Relaxed structures: RbIO3

In RbIO3, one O atom in 24 (2-fold site) was replaced by F or P. All runs used one cell of 40 atoms, in which the atoms and the lattice relaxed.

RbIO3 (Pmn21), relaxed in r2SCAN+D3(BJ)-ATM:
{"group": "Pmn2_1", "cell": {"a": 6.378, "b": 4.496, "c": 6.392}, "sites": [["I", "2a", 0, 0.4805, 0.4949], ["O", "2a", 0, 0.0792, 0.5284], ["O", "4b", 0.2174, 0.5133, 0.3127], ["Rb", "2a", 0, 0.9953, 0.0069]]}

F substituting for O (2-fold site) in RbIO3 (Pmn21), 1 in 24, spin-polarized, relaxed in HSE06:
40
Lattice="-6.4226 0.0221 -6.4936 6.4226 0.0221 -6.4936 6.4226 -9.3038 0.0294" pbc="T T T"
O 5.025 -6.973 -10.905
O 1.343 -2.27 -10.905
I 6.409 -6.809 -9.763
I -0.051 -2.157 -9.77
Rb 3.211 -4.586 -9.746
Rb 3.211 -9.158 -9.566
O 6.439 -5.014 -9.587
O -0.067 -0.377 -9.496
O 1.827 -6.9 -7.676
O 4.596 -6.9 -7.676
O 8.25 -6.808 -7.684
O -1.824 -2.351 -7.69
O 1.82 -2.287 -7.587
O 4.603 -2.287 -7.587
F 3.211 -9.266 -6.544
Rb 0.105 -9.182 -6.465
Rb 6.318 -9.182 -6.465
I 9.634 -6.991 -6.541
I 3.211 -6.785 -6.523
Rb -0.023 -4.59 -6.471
Rb 6.445 -4.59 -6.471
I -3.211 -2.444 -6.541
O 9.634 -8.787 -6.367
I 3.211 -2.258 -6.434
O 3.211 -4.987 -6.27
O -3.211 -4.238 -6.265
O 1.363 -7.066 -4.411
O 5.06 -7.066 -4.411
O 7.82 -6.995 -4.411
O -1.343 -2.292 -4.412
O 1.429 -2.338 -4.43
O 4.994 -2.338 -4.43
Rb 3.211 -9.243 -3.308
I 6.436 -6.831 -3.27
I 0.051 -2.179 -3.276
Rb 3.211 -4.66 -3.179
O 6.406 -5.037 -3.094
O 0.067 -0.399 -3.003
O 4.595 -6.831 -1.19
O 1.824 -2.373 -1.197

F substituting for O (2-fold site) in RbIO3 (Pmn21), 1 in 24, spin-polarized, relaxed in PBEsol:
40
Lattice="-6.2804 0.0152 -6.3344 6.2804 0.0152 -6.3344 6.2804 -9.1177 0.0194" pbc="T T T"
O 4.873 -6.815 -10.682
O 1.369 -2.258 -10.682
I 6.27 -6.676 -9.505
I -0.036 -2.131 -9.512
Rb 3.14 -9.013 -9.355
Rb 3.14 -4.49 -9.447
O 6.287 -4.853 -9.31
O -0.045 -0.314 -9.288
O 1.739 -6.836 -7.529
O 4.541 -6.836 -7.529
O 8.02 -6.723 -7.534
O -1.738 -2.289 -7.535
O 1.731 -2.233 -7.477
O 4.55 -2.233 -7.477
I 9.421 -6.854 -6.355
I 3.14 -6.682 -6.351
I -3.14 -2.407 -6.357
Rb 0.059 -9.029 -6.268
Rb 6.221 -9.029 -6.268
Rb -0.003 -4.507 -6.274
Rb 6.283 -4.507 -6.274
I 3.14 -2.213 -6.287
F -3.14 0.008 -6.291
O 3.14 -4.841 -6.175
O 9.421 -8.684 -6.148
O -3.14 -4.243 -6.141
O 1.435 -2.308 -4.359
O 4.845 -2.308 -4.359
O 1.384 -6.884 -4.348
O 4.896 -6.884 -4.348
O 7.688 -6.831 -4.347
O -1.369 -2.273 -4.348
Rb 3.14 -9.07 -3.159
I 6.291 -6.691 -3.171
I 0.036 -2.147 -3.178
Rb 3.14 -4.558 -3.093
O 6.274 -4.868 -2.975
O 0.045 -0.329 -2.953
O 4.541 -6.738 -1.2
O 1.738 -2.304 -1.2

F substituting for O (2-fold site) in RbIO3 (Pmn21), 1 in 24, spin-polarized, relaxed in r2SCAN:
40
Lattice="-6.3788 0.011 -6.418 6.3788 0.011 -6.418 6.3788 -9.2245 0.0134" pbc="T T T"
O 4.979 -6.928 -10.808
O 1.357 -2.292 -10.805
I -0.037 -2.163 -9.651
I 6.368 -6.77 -9.649
Rb 3.189 -4.566 -9.597
Rb 3.189 -9.125 -9.466
O 6.388 -4.961 -9.47
O -0.042 -0.365 -9.409
O 1.799 -6.872 -7.615
O 4.58 -6.872 -7.615
O 8.178 -6.778 -7.618
O -1.796 -2.318 -7.619
O 1.789 -2.266 -7.547
O 4.59 -2.266 -7.547
I 9.568 -6.938 -6.458
I 3.189 -6.744 -6.45
I -3.189 -2.433 -6.457
F 3.189 -9.2 -6.443
Rb 0.083 -9.129 -6.37
Rb 6.295 -9.129 -6.37
Rb -0.012 -4.563 -6.37
Rb 6.391 -4.563 -6.37
I 3.189 -2.241 -6.376
O 9.568 -8.75 -6.27
O 3.189 -4.926 -6.23
O -3.189 -4.248 -6.226
O 1.374 -6.992 -4.389
O 5.005 -6.992 -4.389
O 7.779 -6.939 -4.39
O -1.357 -2.303 -4.387
O 1.426 -2.331 -4.398
O 4.953 -2.331 -4.398
Rb 3.189 -9.181 -3.236
I 6.39 -6.781 -3.231
I 0.037 -2.174 -3.233
O 6.369 -4.972 -3.052
Rb 3.189 -4.619 -3.137
O 0.042 -0.376 -2.991
O 4.58 -6.789 -1.2
O 1.796 -2.329 -1.201

F substituting for O (2-fold site) in RbIO3 (Pmn21), 1 in 24, spin-polarized, relaxed in r2SCAN+D3(BJ)-ATM:
40
Lattice="-6.3424 0.0094 -6.3698 6.3424 0.0094 -6.3698 6.3424 -9.1667 0.0111" pbc="T T T"
O 4.945 -6.911 -10.737
O 1.359 -2.274 -10.728
I 6.33 -6.737 -9.575
I -0.034 -2.155 -9.57
Rb 3.171 -4.539 -9.511
Rb 3.171 -9.08 -9.404
O 6.339 -4.925 -9.417
O -0.04 -0.356 -9.327
O 1.783 -6.821 -7.564
O 4.56 -6.821 -7.564
O 8.125 -6.71 -7.571
O -1.78 -2.318 -7.567
O 1.773 -2.249 -7.497
O 4.569 -2.249 -7.497
F 3.171 -9.149 -6.415
I 9.514 -6.885 -6.411
I 3.171 -6.706 -6.395
I -3.171 -2.421 -6.401
Rb 0.071 -9.079 -6.316
Rb 6.271 -9.079 -6.316
O 9.514 -8.701 -6.262
Rb -0.006 -4.535 -6.314
Rb 6.349 -4.535 -6.314
I 3.171 -2.225 -6.323
O 3.171 -4.888 -6.165
O -3.171 -4.233 -6.159
O 1.373 -6.956 -4.364
O 4.969 -6.956 -4.364
O 7.74 -6.92 -4.367
O -1.359 -2.283 -4.358
O 1.42 -2.314 -4.369
O 4.922 -2.314 -4.369
Rb 3.171 -9.129 -3.193
I 6.355 -6.746 -3.206
I 0.034 -2.164 -3.2
Rb 3.171 -4.59 -3.111
O 6.346 -4.935 -3.047
O 0.04 -0.365 -2.957
O 4.56 -6.72 -1.202
O 1.78 -2.328 -1.197

P substituting for O (2-fold site) in RbIO3 (Pmn21), 1 in 24, spin-polarized, relaxed in HSE06:
40
Lattice="-6.4939 0.012 -6.607 6.4939 0.012 -6.607 6.4939 -9.5709 0.016" pbc="T T T"
O 3.247 -4.515 -12.681
O 5.144 -7.46 -11.137
O 1.423 -2.244 -11.042
O 6.5 -5.276 -10.084
I 6.5 -7.074 -10.012
I 0.014 -2.199 -9.921
Rb 9.741 -9.549 -9.779
Rb 3.247 -4.636 -9.801
O 0.017 -0.465 -9.445
O 1.866 -6.512 -7.885
O 4.628 -6.512 -7.885
O 8.356 -6.934 -7.791
O -1.867 -2.881 -7.809
O 1.864 -2.452 -7.736
O 4.63 -2.452 -7.736
P 3.247 -9.294 -6.82
I 3.247 -6.928 -6.773
I 9.741 -7.205 -6.673
I -3.247 -2.822 -6.658
O 9.741 -9.018 -6.628
I 3.247 -2.489 -6.584
Rb 6.696 -9.547 -6.516
Rb 12.786 -9.547 -6.516
Rb 0.018 -4.746 -6.545
Rb 6.476 -4.746 -6.545
O 3.247 -4.224 -6.119
O 7.844 -7.472 -4.53
O 1.421 -7.435 -4.462
O 5.072 -7.435 -4.462
O 1.346 -2.194 -4.498
O 5.148 -2.194 -4.498
O -1.423 -2.256 -4.435
Rb 3.247 0 -3.64
O 6.488 -5.288 -3.478
I 6.488 -7.086 -3.405
Rb 3.247 -4.898 -3.267
I -0.014 -2.211 -3.314
O -0.017 -0.477 -2.838
O 4.632 -6.946 -1.184
O 1.867 -2.893 -1.202

P substituting for O (2-fold site) in RbIO3 (Pmn21), 1 in 24, spin-polarized, relaxed in PBEsol:
40
Lattice="-6.3365 0.0211 -6.415 6.3365 0.0211 -6.415 6.3365 -9.3026 0.0291" pbc="T T T"
O 3.168 -4.466 -12.397
O 4.956 -7.114 -10.823
O 1.416 -2.229 -10.788
I 6.344 -6.828 -9.658
O 6.361 -4.999 -9.625
I 0.002 -2.162 -9.624
Rb 3.168 -4.543 -9.512
Rb 9.505 -9.269 -9.402
O -0.03 -0.369 -9.262
O 1.771 -6.436 -7.688
O 4.565 -6.436 -7.688
O 8.104 -6.842 -7.595
O -1.773 -2.703 -7.617
O 1.77 -2.275 -7.581
O 4.566 -2.275 -7.581
I 3.168 -6.751 -6.509
P 3.168 -9.12 -6.414
I 9.505 -7.029 -6.429
I -3.168 -2.704 -6.432
I 3.168 -2.359 -6.4
Rb 6.516 -9.265 -6.29
Rb 12.493 -9.265 -6.29
O 9.505 -8.871 -6.306
Rb 0.024 -4.605 -6.328
Rb 6.312 -4.605 -6.328
O 3.168 -4.153 -6.056
O 1.423 -7.126 -4.377
O 4.914 -7.126 -4.377
O 7.718 -7.135 -4.408
O -1.416 -2.25 -4.373
O 1.389 -2.243 -4.404
O 4.948 -2.243 -4.404
Rb 9.505 -9.29 -3.363
I 6.33 -6.85 -3.243
O 6.312 -5.02 -3.21
Rb 3.168 -4.702 -3.173
I -0.002 -2.183 -3.209
O 0.03 -0.39 -2.847
O 4.569 -6.863 -1.18
O 1.773 -2.724 -1.202

P substituting for O (2-fold site) in RbIO3 (Pmn21), 1 in 24, spin-polarized, relaxed in r2SCAN:
40
Lattice="-6.4387 0.0093 -6.5102 6.4387 0.0093 -6.5102 6.4387 -9.4328 0.012" pbc="T T T"
O 3.219 -4.499 -12.549
O 5.066 -7.297 -10.975
O 1.416 -2.252 -10.924
O 6.451 -5.152 -9.851
I 6.439 -6.966 -9.831
I 0.009 -2.207 -9.777
Rb 3.219 -4.59 -9.66
Rb 3.219 0.009 -9.607
O -0.027 -0.439 -9.378
O 1.833 -6.447 -7.782
O 4.606 -6.447 -7.782
O 8.267 -6.892 -7.699
O -1.834 -2.796 -7.724
O 1.831 -2.335 -7.667
O 4.608 -2.335 -7.667
P 3.219 -9.198 -6.646
I 9.658 -7.124 -6.557
I 3.219 -6.831 -6.641
I -3.219 -2.765 -6.555
O 9.658 -8.952 -6.479
I 3.219 -2.408 -6.501
Rb 6.636 -9.412 -6.401
Rb 12.68 -9.412 -6.401
Rb 0.021 -4.668 -6.42
Rb 6.417 -4.668 -6.42
O 3.219 -4.175 -6.115
O 7.812 -7.306 -4.465
O 1.366 -2.269 -4.455
O 5.073 -2.269 -4.455
O 1.412 -7.29 -4.419
O 5.027 -7.29 -4.419
O -1.416 -2.262 -4.414
Rb 3.219 -0.032 -3.518
I 6.439 -6.975 -3.321
O 6.427 -5.161 -3.341
I -0.009 -2.217 -3.267
Rb 3.219 -4.802 -3.23
O 0.027 -0.448 -2.867
O 4.611 -6.902 -1.188
O 1.834 -2.805 -1.213

P substituting for O (2-fold site) in RbIO3 (Pmn21), 1 in 24, spin-polarized, relaxed in r2SCAN+D3(BJ)-ATM:
40
Lattice="-6.3936 0.0075 -6.4458 6.3936 0.0075 -6.4458 6.3936 -9.3652 0.0094" pbc="T T T"
O 3.197 -4.479 -12.445
O 5.015 -7.231 -10.867
O 1.41 -2.25 -10.834
I 6.391 -6.919 -9.721
O 6.409 -5.105 -9.729
I 0.008 -2.205 -9.679
Rb 3.197 -4.569 -9.565
Rb 3.197 0.003 -9.502
O -0.038 -0.431 -9.304
O 1.811 -6.417 -7.706
O 4.582 -6.417 -7.706
O -1.814 -2.757 -7.661
O 8.201 -6.853 -7.63
O 1.811 -2.3 -7.608
O 4.583 -2.3 -7.608
P 3.197 -9.147 -6.555
I 3.197 -6.784 -6.558
I 9.59 -7.077 -6.484
I -3.197 -2.736 -6.49
O 9.59 -8.905 -6.407
Rb 0.02 -4.632 -6.353
Rb 6.374 -4.632 -6.353
I 3.197 -2.379 -6.438
Rb 6.583 -9.344 -6.333
Rb 12.597 -9.344 -6.333
O 3.197 -4.152 -6.077
O 1.402 -7.233 -4.386
O 4.991 -7.233 -4.386
O 7.772 -7.238 -4.421
O -1.41 -2.257 -4.388
O 1.367 -2.281 -4.42
O 5.027 -2.281 -4.42
Rb 3.197 -0.044 -3.456
I 6.396 -6.927 -3.275
O 6.378 -5.112 -3.284
Rb 3.197 -4.763 -3.198
I -0.008 -2.212 -3.233
O 0.038 -0.438 -2.858
O 4.586 -6.861 -1.184
O 1.814 -2.765 -1.216
